Relaxed structures from a DFT study of Na on Al's site in AlSb (F-43m)

They can include metastable forms and reference structures, such as a clean host or a free molecule. Learned potentials proposed many of the starting structures, and made any amorphous part.

A periodic cell (Al63NaSb64), relaxed in r2SCAN+rVV10:
128
Lattice="-12.3163 0 12.3163 0 12.3163 12.3163 -12.3163 12.3163 0" pbc="T T T"
Al -6.117 6.117 -0.002
Al -9.167 9.181 0.02
Al -3.103 0.062 3.103
Al -6.161 9.225 3.075
Al -12.297 9.179 3.153
Sb -4.611 4.606 4.606
Sb -7.694 7.678 4.621
Sb -10.755 10.781 4.615
Sb -13.824 13.87 4.615
Al -15.382 15.393 6.149
Al -6.157 0.037 6.158
Al -6.159 6.132 6.156
Al -15.386 9.248 6.169
Al -9.24 9.223 6.155
Al -3.076 9.225 6.159
Al -12.307 12.308 6.151
Al -6.157 12.298 6.157
Sb -7.704 4.601 7.706
Sb -10.777 7.682 7.701
Sb -4.625 7.68 7.69
Sb -13.845 10.781 7.707
Sb -7.697 10.754 7.694
Sb -10.762 13.842 7.693
Sb -16.926 13.867 7.704
Sb -13.847 16.928 7.693
Al -9.212 0.061 9.21
Al -9.25 6.137 9.248
Al -3.085 6.144 9.23
Al -18.462 9.25 9.247
Al -12.316 9.223 9.24
Al -6.157 9.224 9.239
Al -0.019 9.179 9.163
Al -15.387 12.323 9.242
Al -9.232 12.298 9.232
Al -12.304 15.387 9.226
Al -18.479 15.391 9.254
Sb -10.781 4.584 10.778
Sb -13.85 7.683 10.78
Sb -7.704 7.683 10.775
Sb -16.923 10.783 10.785
Sb -10.777 10.766 10.776
Sb -4.616 10.782 10.754
Sb -7.696 13.847 10.761
Sb -20.017 13.867 10.807
Sb -13.846 13.864 10.782
Sb -16.933 16.927 10.787
Sb -10.768 16.935 10.763
Sb -13.857 19.995 10.777
Al -12.316 6.127 12.316
Al -6.198 6.117 12.317
Al -15.392 9.223 12.314
Al -9.241 9.223 12.315
Al -3.151 9.182 12.297
Al -18.478 12.309 12.326
Al -12.316 12.306 12.315
Al -6.155 12.309 12.305
Al -15.401 15.385 12.329
Al -9.233 15.387 12.301
Al -12.318 18.458 12.316
Na -12.317 24.116 12.31
Al -21.611 15.355 12.38
Sb -7.708 10.782 13.844
Sb -23.149 13.767 13.8
Sb -10.783 13.861 13.845
Sb -4.616 13.868 13.822
Sb -7.698 16.927 13.844
Sb -13.852 4.583 13.853
Sb -16.93 7.684 13.856
Sb -10.781 7.683 13.85
Sb -20.018 10.782 13.876
Sb -13.855 10.764 13.852
Sb -16.938 13.847 13.872
Sb -20.039 16.904 13.862
Sb -13.866 16.932 13.867
Sb -16.994 19.959 13.865
Sb -10.778 19.995 13.855
Sb -14.133 22.809 14.136
Al -24.564 15.357 15.34
Al -15.381 6.14 15.38
Al -9.238 6.154 15.393
Al -12.316 9.223 15.391
Al -6.167 9.252 15.384
Al -15.399 12.298 15.397
Al -9.243 12.322 15.387
Al -21.574 12.387 15.374
Al -18.484 15.39 15.408
Al -12.327 15.384 15.4
Al -6.152 15.392 15.378
Al -15.406 18.475 15.408
Al -9.233 18.458 15.399
Sb -13.856 7.684 16.929
Sb -16.935 10.755 16.933
Sb -10.784 10.78 16.922
Sb -20 13.836 16.95
Sb -13.87 13.845 16.934
Sb -7.703 13.864 16.925
Sb -23.083 16.905 16.913
Sb -16.943 16.93 16.943
Sb -10.781 16.92 16.934
Sb -20.018 20.02 16.925
Sb -13.863 19.957 16.997
Sb -16.95 23.089 16.951
Al -12.314 6.118 18.432
Al -9.245 9.248 18.462
Al -12.326 12.307 18.476
Al -21.541 15.389 18.467
Al -15.406 15.388 18.481
Al -9.249 15.387 18.481
Al -12.315 18.429 18.512
Al -18.474 18.491 18.475
Sb -13.876 10.781 20.016
Sb -16.949 13.836 19.998
Sb -10.808 13.867 20.014
Sb -20.004 16.93 20.007
Sb -13.863 16.904 20.035
Sb -23.083 19.959 19.952
Sb -16.926 20.017 20.023
Sb -19.998 23.087 19.997
Al -18.464 15.389 21.543
Al -21.541 18.476 21.542
Al -15.375 12.386 21.572
Al -12.382 15.355 21.606
Al -15.393 18.466 21.556
Sb -22.813 22.808 22.81
Sb -13.801 13.769 23.142
Sb -16.91 16.903 23.088
Sb -19.953 19.961 23.084
Al -15.337 15.353 24.568

A periodic cell (Al63NaSb64, charge -1, net moment 1 μB), relaxed in r2SCAN+rVV10:
128
Lattice="-12.3163 0 12.3163 0 12.3163 12.3163 -12.3163 12.3163 0" pbc="T T T"
Al -3.108 0.03 3.106
Al -6.151 3.079 3.077
Al -9.236 6.173 3.08
Al -12.324 9.197 3.139
Sb -4.616 4.63 4.616
Sb -7.696 7.71 4.621
Sb -10.767 10.79 4.607
Sb -13.843 13.871 4.614
Al -0.001 6.121 6.124
Al -12.325 12.305 6.149
Al -9.239 3.079 6.165
Al -3.079 3.078 6.151
Al -6.157 6.165 6.158
Al -9.251 9.242 6.159
Al -6.158 12.299 6.157
Al -9.233 15.383 6.15
Sb -7.701 4.631 7.699
Sb -10.78 7.689 7.701
Sb -4.62 7.71 7.696
Sb -13.863 10.771 7.699
Sb -7.706 10.769 7.705
Sb -16.942 13.859 7.691
Sb -10.788 13.854 7.691
Sb -13.868 16.941 7.693
Al -9.207 0.037 9.206
Al -6.164 3.08 9.237
Al -3.079 6.173 9.238
Al -12.322 9.229 9.239
Al -15.4 12.32 9.232
Al -9.239 12.325 9.237
Al -12.318 15.404 9.228
Al -6.152 15.383 9.233
Al -9.255 6.147 9.252
Al -6.159 9.242 9.251
Sb -10.778 4.585 10.777
Sb -13.853 7.683 10.78
Sb -7.704 7.69 10.777
Sb -16.931 10.771 10.771
Sb -10.784 10.782 10.773
Sb -4.608 10.79 10.767
Sb -20.016 13.873 10.791
Sb -13.86 13.868 10.771
Sb -7.697 13.855 10.786
Sb -16.939 16.942 10.766
Sb -10.779 16.943 10.773
Sb -13.855 20.027 10.78
Al -12.318 6.123 12.313
Al -6.191 6.123 12.316
Al -21.491 9.194 12.316
Al -15.392 9.228 12.312
Al -9.249 9.23 12.312
Al -3.14 9.196 12.325
Al -18.482 12.306 12.307
Al -12.319 12.327 12.312
Al -6.153 12.307 12.321
Al -15.403 15.404 12.315
Al -9.234 15.407 12.317
Al -6.13 18.438 12.315
Al -12.316 18.483 12.316
Na -12.311 24.244 12.303
Al -21.59 15.362 12.376
Sb -10.786 7.685 13.847
Sb -13.858 10.782 13.849
Sb -23.122 13.817 13.827
Sb -16.941 13.854 13.846
Sb -4.617 13.869 13.841
Sb -13.856 4.587 13.854
Sb -16.933 7.689 13.852
Sb -20.023 10.791 13.867
Sb -7.709 10.773 13.852
Sb -10.78 13.869 13.855
Sb -20.027 16.917 13.857
Sb -13.859 16.943 13.854
Sb -7.696 16.941 13.867
Sb -16.986 19.964 13.855
Sb -10.779 20.027 13.856
Sb -14.075 22.875 14.076
Al -15.381 6.147 15.378
Al -9.242 6.147 15.391
Al -18.474 9.241 15.383
Al -12.319 9.231 15.384
Al -6.169 9.229 15.389
Al -15.395 12.325 15.393
Al -9.238 12.322 15.393
Al -21.573 12.389 15.376
Al -24.575 15.361 15.357
Al -18.483 15.384 15.399
Al -12.317 15.407 15.401
Al -15.403 18.473 15.402
Sb -13.855 7.689 16.927
Sb -16.926 10.769 16.927
Sb -10.78 10.774 16.923
Sb -13.849 13.858 16.939
Sb -7.697 13.862 16.936
Sb -23.092 16.914 16.922
Sb -16.935 16.92 16.933
Sb -10.765 16.941 16.938
Sb -20.018 20.002 16.931
Sb -16.95 23.084 16.944
Sb -19.998 13.838 16.95
Sb -13.856 19.964 16.982
Al -15.382 9.241 18.473
Al -9.244 9.23 18.464
Al -12.312 12.307 18.479
Al -6.161 12.315 18.47
Al -15.402 15.385 18.483
Al -12.318 18.44 18.503
Al -18.478 18.459 18.472
Al -15.397 21.542 18.477
Sb -13.866 10.791 20.024
Sb -16.952 13.837 20
Sb -10.794 13.87 20.015
Sb -20.016 16.919 20.014
Sb -13.858 16.917 20.023
Sb -23.095 19.962 19.961
Sb -16.936 19.998 20.013
Sb -20.003 23.084 20
Al -12.314 9.192 21.49
Al -21.548 18.473 21.545
Al -15.376 12.387 21.574
Al -12.376 15.364 21.587
Al -15.395 18.46 21.554
Al -18.47 21.543 21.553
Sb -22.857 22.859 22.857
Sb -13.832 13.825 23.116
Sb -16.925 16.915 23.092
Sb -19.966 19.964 23.092
Al -15.361 15.362 24.576

A periodic cell (Al63NaSb64), relaxed in r2SCAN+rVV10:
128
Lattice="-12.3163 0 12.3163 0 12.3163 12.3163 -12.3163 12.3163 0" pbc="T T T"
Al -3.131 0.033 3.13
Al -3.073 6.136 3.072
Al -12.304 9.195 3.122
Al -6.157 9.222 3.076
Sb -4.619 4.603 4.617
Sb -7.697 7.683 4.618
Sb -10.764 10.772 4.62
Sb -13.846 13.863 4.624
Al -12.323 18.433 6.133
Al -6.159 0.002 6.161
Al -6.158 6.141 6.157
Al -15.387 9.23 6.169
Al -9.238 9.22 6.159
Al -3.076 9.222 6.157
Al -12.314 12.306 6.153
Al -6.157 12.29 6.157
Al -15.398 15.384 6.163
Al -9.231 15.383 6.152
Sb -7.7 4.604 7.699
Sb -10.775 7.679 7.701
Sb -4.619 7.682 7.696
Sb -13.846 10.771 7.705
Sb -7.699 10.758 7.698
Sb -16.932 13.845 7.707
Sb -10.773 13.846 7.693
Sb -13.861 16.923 7.701
Al -9.195 0.03 9.194
Al -9.245 6.134 9.244
Al -18.471 9.235 9.246
Al -12.314 9.22 9.239
Al -6.159 9.22 9.237
Al -15.39 12.308 9.244
Al -9.237 12.304 9.233
Al -18.473 15.387 9.24
Al -12.312 15.386 9.232
Al -6.153 15.382 9.23
Al -15.389 18.471 9.241
Sb -10.781 4.593 10.781
Sb -13.853 7.683 10.78
Sb -7.7 7.678 10.773
Sb -16.929 10.771 10.787
Sb -10.774 10.762 10.774
Sb -4.62 10.772 10.762
Sb -13.845 13.846 10.778
Sb -7.697 13.845 10.769
Sb -20.012 13.862 10.79
Sb -16.927 16.924 10.774
Sb -10.773 16.929 10.766
Sb -13.843 20.011 10.777
Al -12.317 6.135 12.317
Al -21.5 9.194 12.305
Al -15.396 9.219 12.319
Al -9.237 9.219 12.313
Al -3.122 9.195 12.304
Al -18.481 12.303 12.32
Al -12.315 12.298 12.316
Al -6.153 12.308 12.311
Al -21.578 15.366 12.346
Al -15.394 15.381 12.315
Al -9.236 15.387 12.307
Al -18.495 18.437 12.305
Al -6.135 18.433 12.323
Al -12.314 18.46 12.313
Na -12.314 24.257 12.309
Sb -7.701 10.769 13.843
Sb -10.776 13.847 13.845
Sb -4.624 13.863 13.845
Sb -10.779 20.011 13.842
Sb -13.854 4.594 13.853
Sb -16.934 7.678 13.858
Sb -10.779 7.683 13.853
Sb -20.018 10.77 13.867
Sb -13.857 10.761 13.856
Sb -23.081 13.848 13.876
Sb -16.933 13.842 13.854
Sb -20.016 16.916 13.862
Sb -13.854 16.919 13.854
Sb -7.704 16.922 13.858
Sb -16.97 19.965 13.86
Sb -14.097 22.884 14.097
Al -12.319 9.22 15.394
Al -6.165 9.231 15.386
Al -21.555 12.338 15.391
Al -15.396 12.302 15.395
Al -9.24 12.307 15.386
Al -24.602 15.369 15.372
Al -18.474 15.378 15.395
Al -12.316 15.38 15.394
Al -6.165 15.385 15.394
Al -21.558 18.457 15.391
Al -15.392 18.458 15.394
Al -9.242 18.471 15.388
Sb -13.858 7.678 16.932
Sb -16.932 10.758 16.933
Sb -10.785 10.773 16.925
Sb -19.998 13.841 16.948
Sb -13.855 13.841 16.933
Sb -7.704 13.843 16.93
Sb -23.09 16.914 16.929
Sb -16.937 16.922 16.936
Sb -10.775 16.923 16.927
Sb -20.024 20.009 16.929
Sb -13.861 19.968 16.972
Sb -16.963 23.072 16.965
Al -9.247 9.235 18.469
Al -12.319 12.303 18.48
Al -15.395 15.378 18.474
Al -9.239 15.386 18.47
Al -12.305 18.438 18.494
Al -18.472 18.476 18.469
Sb -13.867 10.77 20.017
Sb -16.948 13.84 19.998
Sb -10.79 13.863 20.01
Sb -20.008 16.927 20.007
Sb -13.862 16.917 20.017
Sb -23.093 19.962 19.967
Sb -16.933 20.006 20.023
Sb -19.996 23.081 19.994
Al -12.305 9.194 21.5
Al -21.546 18.469 21.546
Al -15.391 12.338 21.554
Al -12.344 15.367 21.577
Al -15.392 18.458 21.558
Sb -22.863 22.889 22.864
Sb -13.878 13.852 23.079
Sb -16.932 16.915 23.089
Sb -19.968 19.962 23.092
Al -15.373 15.371 24.602

A periodic cell (Al63NaSb64, charge -2), relaxed in r2SCAN+rVV10:
128
Lattice="-12.3163 0 12.3163 0 12.3163 12.3163 -12.3163 12.3163 0" pbc="T T T"
Al -6.147 3.076 3.075
Sb -4.615 4.633 4.619
Sb -7.7 7.714 4.615
Sb -10.785 10.783 4.589
Sb -13.863 13.86 4.598
Al -9.251 9.262 6.144
Al -12.325 12.314 6.132
Al -9.242 3.075 6.169
Al -3.071 3.076 6.15
Al -6.157 6.175 6.159
Sb -7.697 4.632 7.7
Sb -10.775 7.705 7.691
Sb -4.613 7.714 7.703
Sb -13.861 10.777 7.688
Sb -7.692 10.779 7.695
Sb -16.94 13.863 7.69
Sb -10.784 13.854 7.685
Sb -13.862 16.944 7.696
Al -9.248 6.164 9.247
Al -12.321 9.238 9.232
Al -15.402 12.315 9.227
Al -9.231 12.326 9.23
Al -18.481 15.392 9.243
Al -12.312 15.401 9.23
Al -6.14 9.263 9.255
Al -15.38 18.496 9.251
Sb -10.772 4.605 10.771
Sb -13.853 7.69 10.774
Sb -7.692 7.706 10.773
Sb -16.942 10.778 10.77
Sb -10.773 10.783 10.772
Sb -4.586 10.785 10.789
Sb -20.032 13.86 10.769
Sb -13.859 13.86 10.769
Sb -7.687 13.854 10.783
Sb -16.934 16.942 10.768
Sb -10.776 16.94 10.779
Sb -13.848 20.043 10.784
Al -18.454 6.141 12.314
Al -12.319 6.134 12.313
Al -6.184 6.132 12.316
Al -15.395 9.239 12.308
Al -9.234 9.239 12.32
Al -18.498 12.314 12.305
Al -12.313 12.324 12.314
Al -6.134 12.315 12.324
Al -15.4 15.4 12.317
Al -9.228 15.401 12.316
Al -12.316 18.491 12.316
Na -12.365 24.396 12.256
Al -21.583 15.369 12.358
Al -15.421 21.526 12.378
Sb -10.782 7.693 13.847
Sb -20.038 10.782 13.848
Sb -23.113 13.859 13.835
Sb -16.945 13.853 13.847
Sb -20.025 16.924 13.841
Sb -13.859 4.605 13.861
Sb -16.937 7.708 13.856
Sb -13.857 10.787 13.856
Sb -7.69 10.778 13.86
Sb -10.769 13.859 13.861
Sb -4.599 13.859 13.864
Sb -13.853 16.939 13.855
Sb -7.692 16.942 13.865
Sb -16.98 19.963 13.85
Sb -10.781 20.038 13.85
Sb -13.992 22.97 13.998
Al -15.383 6.165 15.385
Al -12.311 9.24 15.395
Al -18.483 9.262 15.383
Al -15.4 12.327 15.399
Al -9.229 12.314 15.404
Al -21.59 12.376 15.356
Al -24.589 15.368 15.366
Al -18.493 15.389 15.392
Al -12.315 15.399 15.402
Al -21.56 18.456 15.387
Al -15.406 18.468 15.401
Al -9.247 18.493 15.384
Al -18.474 21.535 15.399
Al -12.369 21.527 15.421
Al -15.424 24.589 15.426
Sb -13.857 7.708 16.939
Sb -16.932 10.779 16.942
Sb -10.773 10.778 16.943
Sb -20.016 13.837 16.929
Sb -13.848 13.854 16.945
Sb -7.691 13.864 16.941
Sb -23.105 16.924 16.924
Sb -16.939 16.915 16.932
Sb -10.766 16.941 16.938
Sb -20.022 19.996 16.927
Sb -13.854 19.968 16.969
Sb -16.964 23.083 16.961
Al -12.313 6.134 18.447
Al -15.374 9.262 18.494
Al -18.481 12.329 18.466
Al -12.308 12.316 18.498
Al -21.553 15.388 18.454
Al -15.398 15.392 18.486
Al -18.477 18.458 18.472
Al -12.319 18.458 18.489
Al -21.55 21.536 18.475
Al -15.4 21.536 18.47
Al -18.472 24.623 18.472
Sb -13.842 10.787 20.049
Sb -16.949 13.843 19.999
Sb -10.769 13.858 20.034
Sb -20.016 16.914 20.01
Sb -13.843 16.933 20.008
Sb -23.098 19.964 19.971
Sb -16.931 19.996 20.015
Sb -19.984 23.083 19.981
Al -21.545 18.47 21.543
Al -24.568 21.528 21.53
Al -18.476 21.537 21.547
Al -21.518 24.589 21.52
Al -15.378 12.382 21.571
Al -18.461 15.392 21.551
Al -12.356 15.388 21.564
Al -15.393 18.454 21.554
Sb -22.937 22.965 22.953
Sb -13.885 13.913 23.064
Sb -16.937 16.933 23.106
Sb -19.974 19.967 23.095
Al -15.384 15.388 24.594
Al -21.521 21.523 24.581

A periodic cell (Al26NaSb27, charge -2), relaxed in r2SCAN+rVV10:
54
Lattice="9.2372 0 -9.2372 0 9.2372 -9.2372 9.2372 9.2372 0" pbc="T T T"
Al 12.302 12.305 -18.428
Al 15.399 15.4 -18.418
Sb 13.848 13.844 -16.951
Sb 10.81 10.825 -16.904
Sb 16.86 16.878 -16.854
Al 12.297 9.297 -15.413
Al 9.28 12.301 -15.414
Al 15.384 12.318 -15.383
Al 12.319 15.376 -15.393
Al 18.422 15.4 -15.393
Al 15.388 18.432 -15.388
Sb 10.774 7.705 -13.878
Sb 7.689 10.786 -13.873
Sb 13.857 10.754 -13.857
Sb 10.76 13.839 -13.87
Sb 13.854 16.937 -13.857
Sb 16.949 13.847 -13.847
Al 12.31 6.181 -12.307
Al 9.234 9.24 -12.331
Al 15.415 9.294 -12.296
Al 6.17 12.325 -12.304
Al 12.327 12.316 -12.33
Al 18.43 12.307 -12.304
Al 9.299 15.396 -12.314
Al 15.391 15.381 -12.319
Al 12.325 18.432 -12.319
Sb 10.858 16.875 -10.85
Sb 10.782 4.608 -10.782
Sb 7.696 7.7 -10.776
Sb 13.882 7.704 -10.771
Sb 4.604 10.787 -10.781
Sb 10.776 10.78 -10.776
Sb 16.895 10.839 -10.815
Sb 13.861 13.845 -10.764
Sb 7.704 13.89 -10.771
Al 15.403 12.308 -9.282
Al 12.32 15.399 -9.287
Al 9.236 6.141 -9.237
Al 6.143 9.24 -9.236
Al 12.331 9.239 -9.234
Al 9.24 12.334 -9.233
Na 9.231 18.424 -9.245
Sb 7.689 4.607 -7.693
Sb 4.596 7.704 -7.696
Sb 10.776 7.697 -7.697
Sb 7.7 10.779 -7.695
Sb 13.87 10.787 -7.69
Sb 10.777 13.889 -7.697
Al 6.169 6.18 -6.161
Al 12.308 12.323 -6.163
Al 9.242 9.238 -6.139
Sb 4.62 4.634 -4.616
Sb 7.705 7.702 -4.588
Sb 10.784 10.785 -4.598

A periodic cell (Al63NaSb64, charge -2), relaxed in r2SCAN+rVV10:
128
Lattice="-12.3163 0 12.3163 0 12.3163 12.3163 -12.3163 12.3163 0" pbc="T T T"
Sb -4.619 4.63 4.618
Sb -7.7 7.713 4.616
Sb -10.785 10.783 4.595
Sb -13.863 13.859 4.599
Al -3.072 3.076 6.149
Al -9.25 9.259 6.148
Al -12.325 12.317 6.136
Al -6.158 -0.001 6.159
Al -9.245 3.076 6.169
Al -12.321 6.157 6.166
Al -6.158 6.173 6.159
Sb -7.697 4.63 7.699
Sb -10.774 7.706 7.695
Sb -4.613 7.71 7.704
Sb -13.861 10.779 7.691
Sb -7.692 10.779 7.697
Sb -16.937 13.865 7.695
Sb -10.783 13.854 7.688
Sb -13.861 16.943 7.695
Al -9.248 6.159 9.247
Al -12.323 9.238 9.235
Al -15.4 12.317 9.233
Al -9.233 12.325 9.233
Al -18.482 15.393 9.245
Al -12.313 15.402 9.232
Al -6.145 9.257 9.253
Al -15.381 18.491 9.25
Sb -10.774 4.603 10.774
Sb -13.854 7.69 10.78
Sb -7.696 7.704 10.774
Sb -16.941 10.778 10.773
Sb -10.777 10.784 10.775
Sb -4.594 10.781 10.786
Sb -20.032 13.859 10.771
Sb -13.858 13.864 10.775
Sb -7.689 13.855 10.784
Sb -16.936 16.944 10.772
Sb -10.777 16.942 10.778
Sb -13.851 20.041 10.782
Al -12.317 6.133 12.315
Al -18.468 6.156 12.312
Al -6.164 6.156 12.32
Al -15.397 9.238 12.312
Al -9.237 9.238 12.32
Al -18.496 12.316 12.309
Al -12.316 12.323 12.319
Al -6.137 12.316 12.323
Al -15.4 15.402 12.321
Al -9.231 15.403 12.316
Al -12.315 18.495 12.317
Na -12.317 24.58 12.308
Al -21.554 15.395 12.36
Al -15.404 21.544 12.373
Sb -20.037 10.782 13.849
Sb -16.943 13.852 13.85
Sb -20.001 16.947 13.847
Sb -13.859 4.602 13.857
Sb -16.938 7.705 13.86
Sb -10.779 7.69 13.852
Sb -13.855 10.78 13.861
Sb -7.691 10.778 13.859
Sb -23.036 13.926 13.911
Sb -10.772 13.863 13.861
Sb -4.601 13.859 13.863
Sb -13.853 16.943 13.856
Sb -7.695 16.946 13.862
Sb -16.961 19.989 13.854
Sb -10.781 20.041 13.852
Sb -13.949 23.013 13.949
Al -15.386 6.157 15.384
Al -12.31 9.234 15.399
Al -18.483 9.259 15.384
Al -15.398 12.324 15.401
Al -9.231 12.315 15.401
Al -21.563 12.368 15.386
Al -24.59 15.393 15.393
Al -18.485 15.393 15.396
Al -12.317 15.403 15.403
Al -6.151 15.392 15.389
Al -21.554 18.461 15.394
Al -15.4 18.478 15.402
Al -9.249 18.493 15.384
Al -18.472 21.544 15.402
Al -12.371 21.546 15.404
Al -15.412 24.583 15.41
Sb -13.86 7.702 16.938
Sb -16.934 10.778 16.942
Sb -10.772 10.777 16.942
Sb -20.002 13.845 16.946
Sb -13.848 13.855 16.945
Sb -7.696 13.865 16.939
Sb -23.103 16.946 16.946
Sb -16.932 16.922 16.932
Sb -10.771 16.946 16.939
Sb -20.018 20.003 16.931
Sb -13.853 19.99 16.96
Sb -16.961 23.093 16.959
Al -15.379 9.255 18.489
Al -18.473 12.329 18.475
Al -12.309 12.315 18.497
Al -21.554 15.393 18.461
Al -15.395 15.395 18.487
Al -24.627 18.471 18.468
Al -18.476 18.461 18.473
Al -21.546 21.544 18.478
Al -15.403 21.544 18.471
Sb -13.847 10.781 20.039
Sb -16.946 13.848 20.004
Sb -10.771 13.858 20.034
Sb -20.018 16.922 20.014
Sb -13.847 16.948 20.003
Sb -23.094 19.988 19.988
Sb -16.934 20.002 20.014
Sb -19.988 23.093 19.99
Al -21.547 18.477 21.548
Al -24.576 21.543 21.544
Al -18.477 21.543 21.547
Al -21.537 24.583 21.539
Al -15.388 12.367 21.561
Al -18.465 15.395 21.552
Al -12.36 15.395 21.554
Al -15.396 18.462 21.553
Sb -13.919 13.931 23.032
Sb -22.996 23.008 22.998
Sb -16.948 16.948 23.101
Sb -19.988 19.989 23.096
Al -15.398 15.395 24.588
Al -21.543 21.544 24.579

A periodic cell (Al26NaSb27), relaxed in r2SCAN+rVV10 with forces of up to 0.15 eV/Å left:
54
Lattice="9.2372 0 -9.2372 0 9.2372 -9.2372 9.2372 9.2372 0" pbc="T T T"
Al 12.172 12.199 -18.408
Sb 10.562 10.465 -17.176
Sb 13.768 13.771 -16.952
Sb 16.536 16.834 -16.516
Al 9.264 12.138 -15.556
Al 12.247 9.332 -15.47
Al 15.372 12.339 -15.373
Al 9.183 6.218 -15.274
Sb 10.746 13.707 -13.985
Sb 13.846 10.751 -13.88
Sb 10.789 7.763 -13.826
Sb 7.694 10.864 -13.773
Sb 16.944 13.799 -13.792
Sb 13.78 16.841 -13.785
Al 6.197 6.123 -12.26
Al 12.311 6.214 -12.28
Al 9.234 9.269 -12.285
Al 15.443 9.347 -12.277
Al 12.342 12.321 -12.349
Al 9.187 3.028 -12.215
Sb 11.328 16.705 -11.324
Sb 10.79 4.612 -10.772
Sb 7.714 7.708 -10.758
Sb 13.855 7.772 -10.766
Sb 10.772 10.841 -10.767
Sb 13.952 13.739 -10.757
Sb 4.71 10.909 -10.729
Sb 7.765 14.056 -10.723
Sb 17.099 10.597 -10.644
Na 9.096 17.382 -9.527
Al 3.241 6.18 -9.293
Al 15.516 12.204 -9.259
Al 9.238 6.128 -9.233
Al 15.276 6.198 -9.157
Al 6.198 9.272 -9.234
Al 12.297 9.277 -9.225
Al 9.255 12.408 -9.237
Sb 10.734 14.064 -7.752
Sb 7.703 4.594 -7.688
Sb 10.763 7.712 -7.711
Sb 4.651 7.761 -7.693
Sb 7.714 10.859 -7.706
Sb 13.785 10.876 -7.69
Al 3.042 3.271 -6.206
Al 12.259 6.113 -6.2
Al 6.193 6.2 -6.173
Al 9.248 9.28 -6.189
Al 6.008 0.217 -6.005
Sb 10.743 10.919 -4.705
Sb 4.625 4.714 -4.612
Sb 7.711 7.768 -4.634
Al 9.313 6.154 -3.256
Al 3.169 0.341 -3.163
Al 6.212 3.264 -3.029

A periodic cell (Al63NaSb64), relaxed in r2SCAN+rVV10:
128
Lattice="-12.3163 0 12.3163 0 12.3163 12.3163 -12.3163 12.3163 0" pbc="T T T"
Al -3.101 0.064 3.093
Al -3.068 6.131 3.065
Al -12.305 9.187 3.14
Al -6.158 9.222 3.073
Sb -4.617 4.602 4.611
Sb -7.698 7.677 4.614
Sb -10.757 10.777 4.61
Sb -13.83 13.868 4.614
Al -6.152 0.025 6.15
Al -12.312 12.302 6.145
Al -12.323 18.419 6.115
Al -6.16 6.138 6.154
Al -15.382 9.239 6.162
Al -9.242 9.221 6.152
Al -3.075 9.223 6.156
Al -6.159 12.291 6.155
Al -15.392 15.384 6.152
Sb -7.712 4.612 7.697
Sb -10.779 7.68 7.699
Sb -4.622 7.68 7.692
Sb -13.846 10.775 7.703
Sb -7.701 10.752 7.696
Sb -10.772 13.841 7.687
Sb -16.931 13.855 7.707
Sb -13.863 16.921 7.696
Al -9.204 0.068 9.197
Al -6.168 3.079 9.24
Al -9.256 6.138 9.25
Al -18.46 9.236 9.24
Al -12.318 9.218 9.238
Al -6.158 9.222 9.238
Al -15.388 12.312 9.241
Al -9.237 12.301 9.23
Al -12.313 15.382 9.225
Al -15.399 18.465 9.237
Sb -10.786 4.58 10.777
Sb -13.855 7.678 10.777
Sb -7.705 7.681 10.774
Sb -16.923 10.77 10.781
Sb -10.777 10.761 10.772
Sb -4.617 10.779 10.753
Sb -13.846 13.85 10.78
Sb -7.697 13.846 10.764
Sb -20.016 13.87 10.8
Sb -16.94 16.927 10.778
Sb -10.775 16.926 10.762
Sb -13.849 20.007 10.772
Al -12.317 6.127 12.314
Al -6.197 6.115 12.313
Al -21.469 9.178 12.334
Al -15.393 9.215 12.316
Al -9.241 9.22 12.315
Al -3.145 9.189 12.298
Al -18.478 12.303 12.312
Al -12.317 12.298 12.315
Al -6.154 12.305 12.305
Al -15.397 15.387 12.313
Al -9.24 15.382 12.304
Al -6.119 18.419 12.32
Al -12.315 18.462 12.308
Na -12.266 24.116 12.264
Al -21.607 15.358 12.377
Sb -13.852 4.579 13.848
Sb -7.705 10.775 13.843
Sb -23.142 13.768 13.805
Sb -16.937 13.846 13.85
Sb -10.783 13.848 13.848
Sb -4.622 13.869 13.824
Sb -7.706 16.92 13.849
Sb -10.777 20.001 13.847
Sb -16.932 7.676 13.856
Sb -10.782 7.68 13.85
Sb -20.012 10.785 13.875
Sb -13.859 10.761 13.854
Sb -20.034 16.906 13.861
Sb -13.865 16.936 13.852
Sb -16.986 19.954 13.854
Sb -14.107 22.844 14.103
Al -24.568 15.354 15.34
Al -12.319 9.217 15.39
Al -6.163 9.239 15.377
Al -15.4 12.304 15.391
Al -9.24 12.311 15.387
Al -21.572 12.382 15.376
Al -18.481 15.382 15.398
Al -12.326 15.386 15.388
Al -6.159 15.388 15.383
Al -21.555 18.465 15.392
Al -15.403 18.469 15.402
Al -9.241 18.458 15.395
Sb -13.859 7.676 16.928
Sb -16.932 10.755 16.93
Sb -10.784 10.771 16.92
Sb -19.996 13.831 16.946
Sb -13.863 13.847 16.93
Sb -7.705 13.855 16.926
Sb -23.085 16.901 16.91
Sb -16.939 16.919 16.935
Sb -10.788 16.921 16.929
Sb -20.01 20.008 16.923
Sb -16.944 23.078 16.941
Sb -13.857 19.956 16.984
Al -9.244 9.235 18.457
Al -12.32 12.305 18.469
Al -21.544 15.381 18.462
Al -15.405 15.381 18.48
Al -9.25 15.389 18.473
Al -12.318 18.428 18.508
Al -18.475 18.47 18.469
Sb -23.085 19.944 19.944
Sb -13.877 10.787 20.009
Sb -16.948 13.827 19.995
Sb -10.81 13.87 20.009
Sb -20.01 16.918 20.006
Sb -13.864 16.905 20.029
Sb -16.929 20.005 20.007
Sb -19.993 23.077 19.989
Al -12.333 9.178 21.461
Al -18.464 15.38 21.539
Al -21.545 18.466 21.543
Al -15.375 12.381 21.573
Al -12.388 15.353 21.603
Al -15.398 18.461 21.552
Sb -22.782 22.781 22.777
Sb -13.804 13.764 23.143
Sb -16.915 16.898 23.085
Sb -19.949 19.947 23.084
Al -15.342 15.35 24.566
